Computed properties of CsKWF6 (F-43m)

This crystal was built from CsKMoF6 (F-43m; itself made from Cs2MoCl6 by substitution) by replacing Mo by W.

VASP relaxed the cell in LDA, with PBE PAW potentials (F, K_sv, Cs_sv, W_sv), a 520 eV cutoff, Gaussian smearing of 0.1 eV. A copy was also relaxed with the machine-learned potential CHGNet 0.3.0.

Computing times, on virtual CPUs of a shared server
Method | k-points | One run
LDA (VASP) | 6×6×6 | not given
r2SCAN (Quantum ESPRESSO) | 6×6×6 | 8.1 min on 8 CPUs
CHGNet 0.3.0 | n/a | under 1 s on 1 CPU
One run is the wall time to compute the 9-atom cell from scratch, at fixed geometry with those k-points, plus any analysis of its bands, orbitals and charges, which differs between methods.

A machine-learned potential finds that this structure, once disturbed, distorts and gains at least 19 meV per atom. The density of states is a broadened average over interpolated bands, and can be 20% or more from the value at the Fermi level itself.

The crystal is cubic, F-43m (No. 216), with a = 8.465 Å. Its sites are F 24f (0, 0, 0.232); K 4c (1/4, 1/4, 1/4); W 4a (0, 0, 0); Cs 4d (1/4, 1/4, 3/4).

Method | Formation energy (eV/atom) | Volume per atom (Å³) | Density of states at E_F (states/eV per atom)
LDA | −2.721 | 16.85 | 1.62
CHGNet 0.3.0 | n/a | 20.85 | n/a

It has no band gap in LDA, and the states at the Fermi level are mainly W d and F p.

At 0 K, CHGNet 0.3.0 finds it unstable, with imaginary vibration at the zone centre (down to 30i cm⁻¹).